Relaxed structures: Ti4GeSi7

In Ti4GeSi7, one Ti atom in 8 (site 2 of 3) was replaced by Zr or Ta. All runs used one cell of 24 atoms, in which the atoms and the lattice relaxed.

Zr substituting for Ti (site 2 of 3) in Ti4GeSi7 (C2), 1 in 8, relaxed in PBE (VASP):
24
Lattice="4.3298 4.1886 -4.8709 4.3298 -4.1886 -4.8709 -4.3344 4.1886 -4.875" pbc="T T T"
Ti 2.154 2.089 -10.95
Si 2.19 4.895 -10.924
Si 4.327 2.899 -9.744
Si 6.54 -0.763 -8.479
Si 2.083 0.748 -8.528
Si 2.161 3.465 -8.516
Si -0.008 2.772 -7.351
Ge 0.001 5.58 -7.353
Si 4.333 -1.417 -7.266
Ti -0.005 0.015 -7.297
Ge 4.324 1.391 -7.263
Si 2.164 -0.724 -6.1
Ti 2.14 2.112 -6.079
Si -2.214 3.425 -6.137
Si 2.243 4.937 -6.089
Si 4.33 -2.819 -4.871
Ti 4.33 -0.021 -4.871
Si -0.002 1.326 -4.873
Si 4.33 2.873 -4.871
Zr -0.002 4.179 -4.873
Ti 2.171 -2.099 -3.666
Si 2.136 0.707 -3.693
Ti -2.144 2.112 -3.667
Ti 0.001 0.015 -2.449

Ta substituting for Ti (site 2 of 3) in Ti4GeSi7 (C2), 1 in 8, relaxed in PBE (VASP):
24
Lattice="4.3036 4.1614 -4.841 4.3036 -4.1614 -4.841 -4.3067 4.1614 -4.8438" pbc="T T T"
Ti 2.138 2.083 -10.881
Si 2.177 4.868 -10.857
Si 4.302 2.837 -9.683
Si 2.11 0.741 -8.482
Si 2.146 3.434 -8.463
Si 6.466 -0.755 -8.436
Ti -0.002 0.015 -7.257
Si -0.002 2.772 -7.279
Ge -0.006 5.533 -7.288
Si 4.302 -1.389 -7.247
Ge 4.306 1.372 -7.238
Si 2.155 -0.727 -6.063
Si -2.166 3.407 -6.089
Ti 2.132 2.092 -6.038
Si 2.191 4.903 -6.044
Si 4.304 -2.803 -4.841
Ti 4.304 -0.019 -4.841
Si -0.002 1.356 -4.842
Si 4.304 2.857 -4.841
Ta -0.002 4.142 -4.842
Si 2.124 0.707 -3.669
Ti 2.163 -2.079 -3.645
Ti -2.135 2.092 -3.647
Ti -0.001 0.015 -2.427
